Orthorhombic Zr2MnB10 from first principles

The starting structure is that of Ho2NiB10 (Pbam), with Ni replaced by Mn, and Ho replaced by Zr.

VASP relaxed the atoms and the lattice in PBE, with PBE PAW potentials (B, Mn_pv, Zr_sv), a 520 eV cutoff, Gaussian smearing of 0.1 eV and 5×3×7 k-points along the computed cell's own vectors. The spins are collinear and spin–orbit coupling is left out, so no moment has an orbital part. An atom's moment is the part within a sphere round it, so the atoms' moments needn't add up to the cell's.

Computing times, on virtual CPUs of a shared server
Method | k-points | Work | Runs | Total CPU time
PBE (VASP) | 5×3×7 | 1 cell of 26 atoms, relaxed | 5 | 1.7 h
A total includes any relaxation, mostly from another method's geometry, and further runs for band edges, spin states, other properties or references, whose cells and meshes can differ.

A machine-learned potential finds that the relaxed structure, once disturbed, distorts and gains about 18 meV per atom or more. The PBE formation energy is against the pure elements, each relaxed by the same method, and has no fitted corrections. In a test on known compounds, such values lay typically 0.05 eV per atom from measured enthalpies, and over 0.18 in one case of ten. It doesn't show whether the crystal is stable against other compounds.

The crystal is orthorhombic (Pbam). Its 26-atom cell in fractional coordinates:
a, b, c = 5.417, 11.423, 4.115 Å; α, β, γ = 90°, 90°, 90°
B 0.3797 0.0442 0
B 0.6203 0.9558 0
B 0.1203 0.5442 0
B 0.8797 0.4558 0
B 0.3416 0.1997 0
B 0.6584 0.8003 0
B 0.1584 0.6997 0
B 0.8416 0.3003 0
B 0.0212 0.1838 0
B 0.9788 0.8162 0
B 0.4788 0.6838 0
B 0.5212 0.3162 0
B 0.2048 0.1161 0.2987
B 0.7952 0.8839 0.7013
B 0.7952 0.8839 0.2987
B 0.2952 0.6161 0.7013
B 0.2048 0.1161 0.7013
B 0.7048 0.3839 0.2987
B 0.7048 0.3839 0.7013
B 0.2952 0.6161 0.2987
Mn 0 0 0
Mn 0.5 0.5 0
Zr 0.2456 0.4064 0.5
Zr 0.7544 0.5936 0.5
Zr 0.2544 0.9064 0.5
Zr 0.7456 0.0936 0.5

Spin moments in μB, in the same order of atoms:
PBE: 0.00 0.00 0.00 0.00 0.00 0.00 0.00 0.00 0.00 0.00 0.00 0.00 0.00 0.00 0.00 0.00 0.00 0.00 0.00 0.00 0.00 0.00 0.00 0.00 0.00 0.00

Net spin moment of the 26-atom cell: PBE gives 0.00 μB
Formation energy: PBE gives −0.292 eV/atom
Volume: PBE gives 9.79 Å³ per atom

In PBE the state given has no atom with a moment of 0.1 μB or more, and no gap or one of under 0.1 eV. Its spins started with sizes of 4 μB on Mn. The crystal was first relaxed from a start with parallel spins, and one other pattern of signs was then tried at that geometry. That ended with much the same moments as the first. An order that wasn't tried may lie lower. The relaxation kept the symmetry of the atoms and their starting spins. Any distortions of under 0.02 Å were then averaged out.